Ti6VW3Si6 (P312)

Ti6VW3Si6 was modelled from Ti3V2Si3 (P63/mcm) by replacing 75% of the V by W in an ordered pattern.

The geometry is from r2SCAN (VASP, 500 eV cutoff) under symmetry constraints. Values from PBE (GPAW) and the machine-learned potential PET-MAD-S 1.6 follow a separate relaxation.

Computing times, on virtual CPUs of a shared server
Method | k-points | One run
r2SCAN (VASP) | 5×5×6 | not given
r2SCAN (GPAW) | 5×5×6 | 5.6 min on 8 CPUs
PBE (GPAW) | 5×5×6 | 2.4 min on 8 CPUs
PET-MAD-S 1.6 | n/a | under 1 s on 1 CPU
One run is the wall time to compute the 16-atom cell from scratch, at fixed geometry with those k-points, plus any analysis of its bands, orbitals and charges, which differs between methods.

The density of states is a broadened average over interpolated bands, and can be 20% or more from the value at the Fermi level itself. The k-mesh alone can make changes of about 3% in the density of states, so its trend here is hardly resolved. A review of the runs doubts the density of states, as the average over energy may be far from the value at the Fermi level itself, and can even change the other way.

The crystal is trigonal, P312 (No. 149), with a = 7.371 Å, c = 5.066 Å. Its sites are Si 6l (0.0040, 0.3966, 0.245); Ti 6l (0.2480, 0.2468, 0.252); W 1d (1/3, 2/3, 1/2), 1f (2/3, 1/3, 1/2), 1e (2/3, 1/3, 0); V 1c (1/3, 2/3, 0).

Property | r2SCAN | PBE | PET-MAD-S 1.6
Formation energy (eV/atom) | −0.653 | −0.623 | −0.681
Volume per atom (Å³) | 14.90 | 15.10 | 14.88
Bulk modulus (GPa) | n/a | n/a | 173
Density of states within 0.4 eV of E_F (states/eV per atom) | 0.62 | 0.70 | n/a

It has no band gap in r2SCAN, and the states at the Fermi level are mainly Ti d.

At 0 K, PET-MAD-S 1.6 finds no imaginary vibration in a supercell of 32 atoms. Its r2SCAN energy of mixing from Ti3V2Si3 and Ti3W2Si3 in the P63/mcm structure is −9 meV/atom.